Relaxed structures from a DFT study of W on Ga's site in GaP (F-43m)

They can include metastable forms and reference structures, such as a clean host or a free molecule. Learned potentials proposed many of the starting structures, and made any amorphous part.

A periodic cell (Ga26P27W, charge +3), relaxed in r2SCAN:
54
Lattice="-8.178 0 8.178 0 8.178 8.178 -8.178 8.178 0" pbc="T T T"
Ga -2.785 2.791 0.085
Ga -5.407 5.418 0.067
Ga -5.448 2.743 2.732
Ga -2.74 5.446 2.737
Ga -2.773 0.075 2.775
Ga -0.076 2.783 2.775
Ga -8.115 5.416 2.773
Ga -5.406 8.12 2.772
P -4.086 4.08 4.093
P -6.815 6.818 4.111
P -9.53 9.53 4.111
Ga -5.399 0.077 5.399
Ga -2.727 2.736 5.448
Ga -8.099 2.787 5.399
Ga -5.442 5.447 5.438
Ga -0.065 5.415 5.403
Ga -2.782 8.113 5.398
Ga -10.89 5.471 5.468
Ga -8.172 8.176 5.476
Ga -5.472 10.901 5.469
P -6.818 4.112 6.822
P -9.537 6.82 6.82
P -4.113 6.816 6.817
P -12.242 9.531 6.822
P -6.816 9.541 6.819
P -9.532 12.248 6.822
Ga -5.399 2.782 8.098
Ga -2.772 5.414 8.11
Ga -8.177 5.477 8.177
Ga -10.881 8.177 8.184
Ga -5.475 8.177 8.174
Ga -8.177 10.886 8.179
W -8.165 16.292 8.19
P -9.533 4.114 9.536
P -12.244 6.819 9.542
P -6.819 6.82 9.539
P -15.046 9.519 9.478
P -9.538 9.541 9.54
P -4.113 9.531 9.538
P -6.821 12.249 9.537
P -12.269 12.265 9.556
P -9.563 15 9.551
Ga -5.466 5.469 10.888
Ga -8.182 8.178 10.882
Ga -10.888 10.9 10.885
P -9.541 6.817 12.244
P -6.821 9.533 12.246
P -12.268 9.585 12.268
P -14.976 12.266 12.263
P -9.563 12.264 12.272
P -12.265 14.977 12.266
P -12.265 12.266 14.974
P -14.977 15.004 14.974
P -9.468 9.493 15.077

A periodic cell (Ga26P27W, charge +1, atomic moments summing to 1.7 μB), relaxed in r2SCAN:
54
Lattice="-8.178 0 8.178 0 8.178 8.178 -8.178 8.178 0" pbc="T T T"
Ga -2.743 2.75 0.032
Ga -5.421 5.428 0.032
Ga -5.449 2.733 2.73
Ga -0.03 2.751 2.743
Ga -2.729 5.454 2.731
Ga -5.433 8.162 2.744
Ga -2.753 0.037 2.752
Ga -8.15 5.429 2.756
P -4.088 4.09 4.09
P -6.813 6.819 4.099
P -9.538 9.543 4.097
Ga -5.426 0.037 5.426
Ga -8.15 2.749 5.436
Ga -2.728 2.733 5.448
Ga -0.028 5.429 5.422
Ga -5.449 5.454 5.448
Ga -2.742 8.162 5.436
Ga -10.895 5.46 5.461
Ga -8.178 8.183 5.458
Ga -5.457 10.901 5.457
P -6.815 4.102 6.814
P -9.538 6.82 6.818
P -4.099 6.82 6.813
P -12.257 9.544 6.815
P -6.815 9.542 6.816
P -9.539 12.259 6.816
Ga -5.434 2.752 8.145
Ga -2.757 5.429 8.145
Ga -8.178 5.463 8.178
Ga -10.898 8.184 8.177
Ga -5.458 8.183 8.178
Ga -8.178 10.901 8.178
W -8.172 16.305 8.184
P -9.54 4.103 9.542
P -12.255 6.819 9.544
P -6.818 6.82 9.539
P -15.001 9.549 9.528
P -9.539 9.542 9.54
P -4.098 9.544 9.541
P -6.815 12.258 9.542
P -12.27 12.262 9.553
P -9.569 14.972 9.564
Ga -5.46 5.462 10.895
Ga -8.178 8.183 10.898
Ga -10.899 10.901 10.899
P -9.541 6.819 12.258
P -6.816 9.544 12.259
P -12.266 9.557 12.268
P -14.98 12.262 12.263
P -9.552 12.262 12.271
P -12.266 14.982 12.268
P -9.526 9.54 15.012
P -12.262 12.262 14.983
P -14.966 14.973 14.97

A periodic cell (Ga26P27W, charge -1), relaxed in r2SCAN:
54
Lattice="-8.178 0 8.178 0 8.178 8.178 -8.178 8.178 0" pbc="T T T"
Ga -2.726 5.453 2.727
P -4.088 4.082 4.091
P -6.81 6.812 4.088
P -9.541 9.541 4.085
Ga -8.178 8.18 5.444
Ga -5.451 5.454 5.453
Ga -10.903 10.896 5.453
Ga -8.17 13.631 5.464
P -6.81 4.092 6.812
P -9.54 6.816 6.816
P -4.086 6.812 6.814
P -12.271 9.54 6.814
P -6.811 9.538 6.813
P -9.542 12.259 6.814
W -8.179 0.008 8.178
Ga -8.178 5.45 8.178
Ga -10.911 8.181 8.178
Ga -5.443 8.18 8.179
Ga -13.624 10.908 8.184
Ga -8.177 10.906 8.178
Ga -10.891 13.632 8.186
Ga -5.461 13.63 8.172
P -9.544 4.093 9.545
P -12.267 6.812 9.545
P -6.814 6.816 9.542
P -15 9.538 9.533
P -9.542 9.538 9.545
P -4.083 9.541 9.544
P -12.262 12.273 9.539
P -6.812 12.259 9.545
P -9.502 15.007 9.509
Ga -13.628 8.186 10.905
Ga -8.177 8.18 10.913
Ga -16.349 10.908 10.909
Ga -10.907 10.91 10.905
Ga -5.452 10.897 10.903
Ga -13.626 13.633 10.908
Ga -8.184 13.63 10.897
Ga -10.89 16.333 10.893
P -9.543 6.811 12.27
P -6.812 9.542 12.272
P -12.268 9.552 12.266
P -14.993 12.273 12.271
P -9.544 12.273 12.262
P -12.267 15.006 12.268
Ga -10.906 8.186 13.628
Ga -13.629 10.911 13.628
Ga -8.184 10.912 13.623
Ga -10.908 13.634 13.626
Ga -13.642 16.334 13.644
P -9.537 9.544 14.995
P -12.271 12.273 14.992
P -15.027 15.008 15.031
Ga -10.91 10.91 16.35

A periodic cell (Ga26P27W, charge -1, atomic moments summing to 1.4 μB), relaxed in r2SCAN:
54
Lattice="-8.178 0 8.178 0 8.178 8.178 -8.178 8.178 0" pbc="T T T"
Ga -2.723 5.446 2.722
Ga -8.173 10.903 2.74
Ga -5.425 8.171 2.754
P -4.088 4.081 4.091
P -6.809 6.807 4.092
P -9.541 9.536 4.088
Ga -8.173 8.179 5.447
Ga -2.752 8.164 5.424
Ga -5.454 5.446 5.458
Ga -10.904 10.894 5.453
P -6.817 4.077 6.817
P -9.539 6.814 6.815
P -4.087 6.807 6.814
P -12.27 9.534 6.814
P -6.811 9.54 6.817
P -9.543 12.263 6.811
W -8.192 0.126 8.165
Ga -8.179 5.448 8.178
Ga -10.909 8.177 8.181
Ga -5.445 8.178 8.178
Ga -13.615 10.903 8.185
Ga -8.176 10.913 8.18
Ga -2.747 10.908 8.173
Ga -10.88 13.645 8.191
P -9.539 4.077 9.54
P -12.268 6.807 9.545
P -6.815 6.813 9.542
P -9.54 9.54 9.543
P -4.081 9.534 9.547
P -12.26 12.274 9.544
P -6.807 12.265 9.548
P -9.461 15.026 9.473
P -14.944 9.52 9.594
Ga -8.18 8.179 10.911
Ga -10.906 10.906 10.91
Ga -5.45 10.893 10.905
Ga -13.627 13.629 10.908
Ga -8.183 13.643 10.889
Ga -10.875 16.311 10.883
P -9.542 6.805 12.267
P -12.264 9.55 12.269
P -6.81 9.535 12.274
P -14.99 12.273 12.274
P -9.545 12.278 12.26
P -12.266 14.999 12.267
Ga -13.625 10.905 13.627
Ga -8.181 10.911 13.606
Ga -16.347 13.644 13.65
Ga -10.907 13.628 13.627
Ga -13.652 16.311 13.656
P -9.609 9.554 14.917
P -12.274 12.276 14.99
P -15.063 15.026 15.071
Ga -13.649 13.644 16.345

A periodic cell (Ga26P27W, charge -3), relaxed in r2SCAN:
54
Lattice="-8.178 0 8.178 0 8.178 8.178 -8.178 8.178 0" pbc="T T T"
P -4.074 4.081 4.093
P -6.793 6.817 4.071
P -9.524 9.545 4.082
Ga -8.153 2.759 5.412
Ga -2.715 8.098 5.446
Ga -8.155 8.18 5.434
Ga -5.448 5.451 5.459
Ga -10.885 10.893 5.461
P -6.79 4.076 6.818
P -9.521 6.813 6.818
P -4.073 6.778 6.829
P -12.264 9.541 6.814
P -6.785 9.539 6.814
P -9.525 12.263 6.813
Ga -10.93 2.762 8.184
Ga -8.162 5.439 8.179
Ga -10.907 8.181 8.18
Ga -5.42 8.175 8.18
Ga -13.636 10.863 8.239
Ga -8.154 10.919 8.184
Ga -10.829 13.656 8.242
P -9.384 15.115 9.396
P -12.27 6.819 9.543
P -15.062 9.435 9.459
P -9.523 9.536 9.55
P -4.063 9.541 9.548
P -12.245 12.264 9.546
P -6.789 12.281 9.545
P -9.526 4.08 9.552
P -6.792 6.804 9.552
Ga -8.207 13.695 10.836
Ga -10.889 5.453 10.896
Ga -13.649 8.242 10.869
Ga -8.161 8.177 10.924
Ga -16.283 10.863 10.88
Ga -10.892 10.908 10.932
Ga -5.44 10.89 10.9
Ga -13.589 13.618 10.931
Ga -10.822 16.296 10.853
P -9.525 12.312 12.236
P -9.512 6.777 12.266
P -12.249 9.52 12.26
P -6.789 9.541 12.278
P -14.972 12.26 12.272
P -12.244 15.029 12.268
Ga -13.578 10.906 13.617
Ga -10.899 13.625 13.621
Ga -16.276 13.656 13.686
Ga -13.665 16.29 13.69
P -9.734 9.701 14.779
P -12.284 12.312 14.997
P -15.133 15.123 15.129
W -8.355 8.418 16.173
Ga -13.687 13.704 16.304

A periodic cell (Ga26P27W, charge -2, atomic moments summing to 0.6 μB), relaxed in r2SCAN:
54
Lattice="-8.178 0 8.178 0 8.178 8.178 -8.178 8.178 0" pbc="T T T"
P -4.083 4.077 4.088
P -6.808 6.806 4.082
P -9.538 9.533 4.082
Ga -8.171 8.176 5.441
Ga -2.731 8.169 5.436
Ga -5.45 5.449 5.456
Ga -10.897 10.89 5.453
P -6.805 4.073 6.813
P -9.536 6.809 6.814
P -4.074 6.8 6.816
P -12.269 9.533 6.809
P -6.803 9.536 6.811
P -9.538 12.258 6.809
W -8.2 0.107 8.145
Ga -8.173 5.438 8.176
Ga -10.912 8.176 8.179
Ga -5.433 8.175 8.174
Ga -13.621 10.883 8.206
Ga -8.171 10.909 8.178
Ga -10.859 13.643 8.21
P -9.534 4.072 9.544
P -12.269 6.804 9.541
P -6.809 6.81 9.54
P -9.539 9.536 9.545
P -4.071 9.531 9.544
P -12.257 12.269 9.537
P -6.804 12.263 9.546
P -9.436 15.04 9.455
P -14.976 9.499 9.555
Ga -10.894 5.447 10.897
Ga -13.622 8.184 10.907
Ga -8.174 8.177 10.914
Ga -16.32 10.885 10.909
Ga -10.908 10.907 10.913
Ga -5.446 10.888 10.898
Ga -13.615 13.625 10.91
Ga -8.199 13.649 10.873
Ga -10.854 16.297 10.868
P -9.532 6.799 12.271
P -12.262 9.539 12.265
P -6.804 9.535 12.274
P -14.986 12.272 12.27
P -9.541 12.278 12.256
P -12.261 15.013 12.264
Ga -13.614 10.908 13.62
Ga -8.192 10.907 13.61
Ga -10.909 13.625 13.618
Ga -16.318 13.643 13.663
Ga -13.66 16.299 13.665
P -9.595 9.558 14.928
P -12.272 12.279 14.988
P -15.073 15.04 15.082
Ga -10.916 10.906 16.334
Ga -13.659 13.649 16.328

A periodic cell (Ga26P27W, atomic moments summing to 0.8 μB), relaxed in r2SCAN:
54
Lattice="-8.178 0 8.178 0 8.178 8.178 -8.178 8.178 0" pbc="T T T"
Ga -2.734 2.738 0.004
Ga -5.443 5.444 0.002
Ga -2.736 0.011 2.731
Ga -5.452 2.73 2.725
Ga -0.024 2.75 2.741
Ga -8.161 5.45 2.727
P -4.091 4.091 4.088
P -6.813 6.821 4.089
P -9.543 9.545 4.091
Ga -5.447 0.01 5.442
Ga -2.731 2.73 5.449
Ga -8.162 2.751 5.431
Ga -0.022 5.449 5.445
Ga -5.453 5.458 5.448
Ga -8.178 8.186 5.45
Ga -10.903 5.46 5.45
P -6.815 4.101 6.811
P -9.541 6.822 6.812
P -4.096 6.82 6.809
P -12.268 9.548 6.813
P -6.814 9.545 6.813
P -9.546 12.264 6.813
Ga -5.448 2.741 8.17
Ga -2.738 5.448 8.17
Ga -8.181 5.46 8.175
Ga -10.908 8.186 8.174
Ga -5.453 8.184 8.176
Ga -8.18 10.908 8.175
W -8.178 16.344 8.176
P -9.546 4.101 9.539
P -12.265 6.82 9.54
P -6.821 6.822 9.538
P -15.012 9.549 9.54
P -9.545 9.546 9.539
P -4.093 9.548 9.539
P -12.273 12.271 9.541
P -6.813 12.263 9.538
P -9.545 14.999 9.527
Ga -10.909 5.458 10.902
Ga -5.459 5.461 10.899
Ga -13.624 8.181 10.908
Ga -8.183 8.186 10.902
Ga -10.907 10.912 10.897
P -9.548 6.822 12.263
P -6.817 9.545 12.261
P -12.27 9.56 12.262
P -14.992 12.275 12.271
P -9.547 12.276 12.256
P -12.269 14.996 12.264
Ga -10.918 8.184 13.618
Ga -13.633 10.911 13.63
P -9.529 9.548 14.988
P -12.264 12.269 14.986
P -14.994 14.994 15.002

A periodic cell (Ga26P27W, atomic moments summing to 2.3 μB), relaxed in r2SCAN:
54
Lattice="-8.178 0 8.178 0 8.178 8.178 -8.178 8.178 0" pbc="T T T"
Ga -2.732 0.016 2.733
Ga -5.452 2.73 2.727
Ga -2.721 5.444 2.723
Ga -8.17 5.454 2.738
Ga -8.179 10.907 2.737
Ga -5.416 8.162 2.762
P -4.087 4.086 4.091
P -6.809 6.812 4.098
P -9.536 9.54 4.097
Ga -5.446 0.016 5.445
Ga -2.76 8.157 5.416
Ga -2.724 2.73 5.453
Ga -5.456 5.444 5.456
Ga -10.899 5.451 5.457
Ga -8.172 8.178 5.456
P -6.819 4.079 6.818
P -9.539 6.815 6.819
P -4.096 6.81 6.812
P -12.259 9.541 6.818
P -6.814 9.545 6.817
P -9.54 12.27 6.816
W -8.191 0.062 8.167
Ga -13.62 5.455 8.187
Ga -8.178 5.451 8.178
Ga -2.731 5.457 8.172
Ga -10.901 8.179 8.184
Ga -5.453 8.179 8.174
Ga -13.62 10.907 8.175
Ga -8.176 10.912 8.18
Ga -2.743 10.914 8.179
P -9.537 4.078 9.538
P -12.258 6.811 9.548
P -6.816 6.815 9.539
P -9.539 9.546 9.542
P -4.094 9.542 9.54
P -12.265 12.265 9.547
P -6.812 12.271 9.545
P -9.522 15.001 9.538
P -14.947 9.509 9.588
Ga -5.455 5.452 10.9
Ga -8.181 8.179 10.901
Ga -10.904 10.902 10.908
P -9.543 6.81 12.26
P -6.817 9.542 12.261
P -12.264 9.551 12.269
P -14.985 12.265 12.269
P -9.548 12.268 12.266
P -12.266 14.988 12.268
Ga -8.182 5.456 13.623
Ga -13.625 10.902 13.63
Ga -8.177 10.914 13.612
P -9.605 9.541 14.927
P -12.267 12.269 14.987
P -14.997 15.002 15.012

A periodic cell (Ga26P27W, charge +2, atomic moments summing to 0.9 μB), relaxed in r2SCAN:
54
Lattice="-8.178 0 8.178 0 8.178 8.178 -8.178 8.178 0" pbc="T T T"
Ga -5.4 5.414 0.045
Ga -2.75 2.767 0.06
Ga -5.45 2.736 2.733
Ga -2.732 5.452 2.736
Ga -2.762 0.059 2.762
Ga -0.056 2.764 2.765
Ga -8.131 5.424 2.757
Ga -5.423 8.14 2.756
P -4.087 4.085 4.09
P -6.818 6.819 4.103
P -9.535 9.535 4.109
Ga -5.418 0.059 5.417
Ga -2.728 2.733 5.446
Ga -8.121 2.766 5.41
Ga -0.049 5.423 5.419
Ga -5.446 5.451 5.44
Ga -2.754 8.138 5.419
Ga -10.895 5.464 5.463
Ga -8.175 8.18 5.47
Ga -5.459 10.901 5.465
P -6.822 4.109 6.812
P -9.539 6.818 6.818
P -4.108 6.819 6.812
P -12.253 9.539 6.819
P -6.814 9.543 6.819
P -9.54 12.254 6.821
Ga -5.427 2.768 8.121
Ga -2.775 5.419 8.129
Ga -8.178 5.47 8.178
Ga -10.892 8.181 8.178
Ga -5.463 8.182 8.178
Ga -8.177 10.895 8.178
W -8.169 16.3 8.185
P -9.533 4.11 9.546
P -12.247 6.818 9.544
P -6.815 6.818 9.538
P -15.016 9.545 9.489
P -9.54 9.543 9.538
P -4.103 9.54 9.541
P -6.813 12.254 9.536
P -9.587 14.987 9.531
P -12.276 12.261 9.55
Ga -5.461 5.464 10.894
Ga -8.18 8.18 10.885
Ga -10.897 10.902 10.887
P -6.82 9.536 12.248
P -9.536 6.82 12.253
P -12.264 9.569 12.267
P -14.977 12.263 12.268
P -9.56 12.264 12.267
P -12.267 14.984 12.269
P -12.253 12.256 14.982
P -14.951 14.98 15.002
P -9.51 9.529 15.062

A periodic cell (Ga63P64W, charge +1, atomic moments summing to 1.6 μB), relaxed in r2SCAN:
128
Lattice="-10.904 0 10.904 0 10.904 10.904 -10.904 10.904 0" pbc="T T T"
Ga -2.745 2.745 0.022
Ga -5.454 5.453 0.013
Ga -8.156 8.157 0.025
Ga -2.747 0.026 2.746
Ga -5.456 2.73 2.73
Ga -0.022 2.746 2.745
Ga -8.174 5.449 2.73
Ga -2.73 5.456 2.73
Ga -10.879 8.156 2.748
Ga -5.448 8.173 2.73
Ga -8.158 10.882 2.745
P -4.088 4.088 4.088
P -6.814 6.814 4.09
P -9.541 9.542 4.098
P -12.265 12.266 4.098
Ga -8.174 2.73 5.448
Ga -10.892 5.453 5.45
Ga -2.73 8.174 5.448
Ga -5.452 0.01 5.452
Ga -2.73 2.73 5.455
Ga -5.452 5.451 5.452
Ga -0.012 5.453 5.453
Ga -13.628 8.179 5.457
Ga -8.174 8.174 5.456
Ga -10.903 10.904 5.464
Ga -5.452 10.891 5.451
Ga -8.179 13.628 5.454
P -6.816 4.088 6.815
P -9.541 6.817 6.818
P -4.089 6.814 6.814
P -12.267 9.539 6.817
P -6.818 9.539 6.819
P -14.991 12.266 6.817
P -9.538 12.268 6.817
P -12.268 14.989 6.818
Ga -8.157 0.026 8.157
Ga -10.883 2.745 8.159
Ga -5.448 2.73 8.173
Ga -2.731 5.449 8.173
Ga -13.628 5.454 8.179
Ga -8.174 5.456 8.174
Ga -16.35 8.178 8.179
Ga -10.903 8.18 8.181
Ga -5.456 8.173 8.174
Ga -0.025 8.156 8.156
Ga -13.628 10.904 8.18
Ga -8.18 10.902 8.18
Ga -2.745 10.883 8.158
Ga -10.905 13.627 8.179
Ga -5.454 13.628 8.179
Ga -8.179 16.351 8.179
P -9.542 4.096 9.541
P -12.268 6.816 9.539
P -6.818 6.817 9.541
P -14.991 9.539 9.54
P -9.542 9.541 9.542
P -4.098 9.542 9.54
P -17.709 12.266 9.543
P -12.267 12.266 9.541
P -6.817 12.268 9.538
P -14.989 14.989 9.54
P -9.539 14.989 9.539
P -12.265 17.708 9.542
Ga -8.158 2.746 10.88
Ga -10.904 5.463 10.903
Ga -5.45 5.453 10.891
Ga -13.627 8.18 10.904
Ga -8.181 8.18 10.903
Ga -2.747 8.157 10.878
Ga -16.344 10.904 10.905
Ga -10.904 10.905 10.904
Ga -5.464 10.904 10.902
Ga -13.628 13.627 10.903
Ga -8.18 13.627 10.905
Ga -10.904 16.341 10.904
W -10.901 21.787 10.906
P -12.266 4.096 12.266
P -14.989 6.817 12.267
P -9.54 6.815 12.268
P -17.709 9.542 12.267
P -12.266 9.541 12.266
P -6.817 9.54 12.267
P -20.454 12.26 12.256
P -14.991 12.268 12.27
P -9.541 12.266 12.267
P -4.098 12.266 12.265
P -17.715 14.996 12.269
P -12.269 14.989 12.269
P -6.818 14.989 12.268
P -14.995 17.716 12.271
P -9.543 17.708 12.265
P -12.27 20.443 12.269
Ga -8.18 5.455 13.628
Ga -10.905 8.18 13.627
Ga -5.458 8.179 13.628
Ga -13.627 10.903 13.627
Ga -8.18 10.904 13.628
Ga -16.353 13.628 13.629
Ga -10.903 13.627 13.628
Ga -13.629 16.35 13.629
P -12.267 6.817 14.989
P -14.989 9.539 14.989
P -9.541 9.54 14.991
P -17.717 12.269 14.994
P -12.269 12.268 14.991
P -6.817 12.265 14.991
P -20.442 14.995 14.996
P -14.994 14.991 14.995
P -9.539 14.989 14.989
P -17.719 17.716 14.993
P -12.27 17.716 14.995
P -14.995 20.44 14.995
Ga -8.18 8.179 16.35
Ga -10.905 10.904 16.344
Ga -13.629 13.628 16.354
Ga -16.356 16.355 16.356
P -12.267 9.542 17.71
P -14.995 12.269 17.717
P -9.543 12.266 17.71
P -17.717 14.992 17.717
P -12.269 14.995 17.715
P -20.441 17.715 17.717
P -14.993 17.716 17.718
P -17.716 20.44 17.716
P -14.996 14.995 20.443
P -17.717 17.716 20.441
P -20.442 20.442 20.442
P -12.254 12.256 20.458

A periodic cell (Ga63P64W, charge -1), relaxed in r2SCAN:
128
Lattice="-10.904 0 10.904 0 10.904 10.904 -10.904 10.904 0" pbc="T T T"
Ga -10.895 13.622 2.726
P -4.088 4.086 4.089
P -6.815 6.814 4.089
P -9.539 9.537 4.09
P -12.271 12.266 4.088
Ga -10.906 10.904 5.442
Ga -13.625 13.625 5.449
Ga -5.452 5.45 5.452
Ga -8.182 8.18 5.45
P -6.815 4.086 6.816
P -9.54 6.812 6.815
P -4.088 6.813 6.815
P -12.266 9.541 6.814
P -6.813 9.54 6.814
P -14.995 12.267 6.813
P -9.542 12.264 6.813
P -12.266 14.993 6.814
Ga -8.182 5.446 8.183
Ga -10.906 8.176 8.176
Ga -5.449 8.18 8.182
Ga -13.633 10.903 8.175
Ga -8.177 10.905 8.177
Ga -16.359 13.625 8.183
Ga -10.903 13.63 8.176
Ga -5.449 13.629 8.179
Ga -13.626 16.357 8.182
P -9.538 4.084 9.54
P -12.265 6.811 9.543
P -6.814 6.812 9.541
P -14.994 9.541 9.542
P -9.54 9.538 9.541
P -4.088 9.536 9.541
P -17.721 12.266 9.537
P -12.267 12.266 9.541
P -6.812 12.263 9.543
P -14.994 14.993 9.541
P -9.541 14.992 9.542
P -12.269 17.715 9.539
W -10.905 0.006 10.903
Ga -10.904 5.44 10.904
Ga -13.632 8.176 10.902
Ga -8.176 8.175 10.906
Ga -16.366 10.904 10.902
Ga -10.904 10.903 10.904
Ga -5.441 10.903 10.906
Ga -19.082 13.622 10.913
Ga -13.632 13.631 10.905
Ga -8.176 13.63 10.903
Ga -2.726 13.623 10.897
Ga -16.355 16.357 10.91
Ga -10.904 16.363 10.904
Ga -13.621 19.083 10.915
P -12.235 20.464 12.239
P -12.268 4.084 12.27
P -14.993 6.812 12.267
P -9.542 6.811 12.266
P -17.718 9.537 12.268
P -12.267 9.538 12.268
P -6.813 9.541 12.267
P -20.461 12.245 12.252
P -14.995 12.264 12.266
P -9.54 12.265 12.268
P -4.087 12.266 12.272
P -17.716 14.995 12.265
P -12.266 14.993 12.266
P -6.813 14.992 12.267
P -14.995 17.716 12.267
P -9.538 17.714 12.27
Ga -13.625 5.446 13.626
Ga -16.358 8.18 13.626
Ga -10.902 8.175 13.632
Ga -19.084 10.907 13.628
Ga -13.631 10.905 13.631
Ga -8.175 10.903 13.633
Ga -16.359 13.63 13.629
Ga -10.905 13.63 13.632
Ga -5.448 13.625 13.626
Ga -19.08 16.354 13.631
Ga -13.631 16.357 13.63
Ga -8.181 16.356 13.627
Ga -16.354 19.081 13.632
Ga -10.912 19.081 13.624
Ga -13.621 21.789 13.623
P -12.267 6.812 14.994
P -14.994 9.54 14.994
P -9.541 9.541 14.995
P -17.719 12.267 14.993
P -12.265 12.263 14.996
P -6.812 12.267 14.995
P -20.447 14.995 14.995
P -14.992 14.99 14.993
P -9.541 14.992 14.995
P -17.719 17.718 14.993
P -12.268 17.716 14.995
P -14.997 20.448 14.997
Ga -13.626 8.18 16.359
Ga -16.356 10.91 16.356
Ga -10.902 10.903 16.367
Ga -19.082 13.63 16.353
Ga -13.629 13.629 16.359
Ga -8.182 13.625 16.36
Ga -21.801 16.357 16.356
Ga -16.356 16.355 16.356
Ga -10.91 16.357 16.355
Ga -19.08 19.081 16.358
Ga -13.632 19.081 16.354
Ga -16.356 21.802 16.356
P -12.267 9.536 17.719
P -14.993 12.266 17.719
P -9.536 12.266 17.721
P -17.719 14.99 17.72
P -12.265 14.995 17.717
P -20.445 17.716 17.717
P -14.992 17.718 17.719
P -17.714 20.447 17.715
Ga -13.627 10.906 19.085
Ga -10.911 13.624 19.082
Ga -19.081 16.358 19.081
Ga -13.631 16.354 19.081
Ga -21.797 19.082 19.09
Ga -16.358 19.081 19.08
Ga -19.089 21.788 19.091
P -14.995 14.995 20.447
P -17.717 17.716 20.445
P -12.253 12.25 20.458
P -20.474 20.465 20.475
Ga -16.356 16.357 21.802
Ga -19.088 19.082 21.799

A periodic cell (Ga63P64W, charge -2, atomic moments summing to 0.5 μB), relaxed in r2SCAN:
128
Lattice="-10.904 0 10.904 0 10.904 10.904 -10.904 10.904 0" pbc="T T T"
P -4.087 4.084 4.087
P -6.816 6.814 4.088
P -9.541 9.537 4.084
P -12.274 12.267 4.085
Ga -8.186 8.186 5.447
Ga -10.906 10.903 5.434
Ga -13.621 13.622 5.448
Ga -5.452 5.449 5.452
P -6.817 4.084 6.817
P -9.542 6.81 6.813
P -4.088 6.814 6.817
P -12.268 9.541 6.812
P -6.809 9.543 6.811
P -14.998 12.267 6.811
P -9.544 12.263 6.811
P -12.264 14.998 6.813
Ga -8.185 5.443 8.187
Ga -10.907 8.175 8.174
Ga -5.445 8.186 8.188
Ga -13.635 10.902 8.174
Ga -8.174 10.907 8.174
Ga -2.734 10.899 8.168
Ga -16.362 13.622 8.188
Ga -10.901 13.633 8.175
Ga -13.619 16.365 8.19
P -9.535 4.075 9.541
P -12.264 6.81 9.544
P -6.812 6.811 9.541
P -14.995 9.541 9.541
P -9.54 9.539 9.54
P -4.083 9.536 9.545
P -17.725 12.267 9.534
P -12.267 12.266 9.541
P -6.811 12.263 9.545
P -14.995 14.997 9.543
P -9.544 14.995 9.544
P -12.268 17.729 9.54
W -10.939 0.091 10.87
Ga -10.905 5.429 10.904
Ga -13.634 8.175 10.901
Ga -8.175 8.175 10.906
Ga -16.374 10.903 10.902
Ga -10.904 10.903 10.904
Ga -5.435 10.903 10.907
Ga -19.091 13.602 10.931
Ga -13.633 13.634 10.906
Ga -8.175 13.633 10.902
Ga -2.732 13.624 10.894
Ga -16.356 16.356 10.92
Ga -10.903 16.376 10.905
Ga -13.601 19.104 10.939
P -12.192 20.496 12.21
P -12.267 4.076 12.274
P -14.996 6.811 12.267
P -9.544 6.809 12.263
P -17.726 9.538 12.266
P -12.268 9.539 12.269
P -6.813 9.54 12.267
P -20.448 12.212 12.269
P -14.997 12.264 12.263
P -9.54 12.265 12.268
P -4.082 12.264 12.276
P -17.72 14.991 12.264
P -12.264 14.996 12.264
P -6.812 14.998 12.265
P -14.994 17.717 12.267
P -9.54 17.731 12.268
Ga -13.622 5.443 13.623
Ga -16.362 8.187 13.621
Ga -10.901 8.174 13.633
Ga -19.08 10.91 13.633
Ga -13.635 10.908 13.633
Ga -8.173 10.902 13.635
Ga -21.783 13.604 13.624
Ga -16.36 13.631 13.634
Ga -10.907 13.634 13.633
Ga -5.446 13.622 13.62
Ga -19.08 16.35 13.631
Ga -13.632 16.359 13.633
Ga -8.19 16.365 13.618
Ga -16.351 19.077 13.634
Ga -10.93 19.103 13.609
Ga -13.603 21.767 13.609
P -12.267 6.811 14.996
P -14.998 9.543 14.998
P -9.541 9.54 14.995
P -17.709 12.271 15.002
P -12.263 12.263 14.997
P -6.81 12.267 14.997
P -20.446 14.992 14.993
P -14.99 14.992 14.991
P -9.544 14.998 14.995
P -17.719 17.716 14.993
P -12.271 17.716 14.995
P -14.995 20.448 14.995
Ga -13.622 8.185 16.362
Ga -16.357 10.925 16.355
Ga -10.902 10.904 16.372
Ga -19.077 13.631 16.352
Ga -13.633 13.631 16.361
Ga -8.188 13.622 16.36
Ga -21.792 16.356 16.356
Ga -16.355 16.353 16.357
Ga -10.922 16.359 16.353
Ga -19.077 19.077 16.361
Ga -13.635 19.076 16.351
Ga -16.357 21.792 16.356
P -12.264 9.535 17.722
P -15.002 12.269 17.711
P -9.533 12.265 17.723
P -17.721 14.992 17.722
P -12.265 14.997 17.715
P -20.444 17.716 17.717
P -14.992 17.717 17.72
P -17.718 20.448 17.719
Ga -16.352 13.631 19.079
Ga -10.912 13.624 19.075
Ga -19.079 16.359 19.08
Ga -13.632 16.35 19.081
Ga -21.775 19.103 19.107
Ga -16.36 19.076 19.078
Ga -19.106 21.768 19.108
P -12.313 12.279 20.396
P -14.997 14.996 20.448
P -17.716 17.717 20.442
P -20.507 20.496 20.515
Ga -16.359 16.359 21.791
Ga -19.106 19.104 21.779
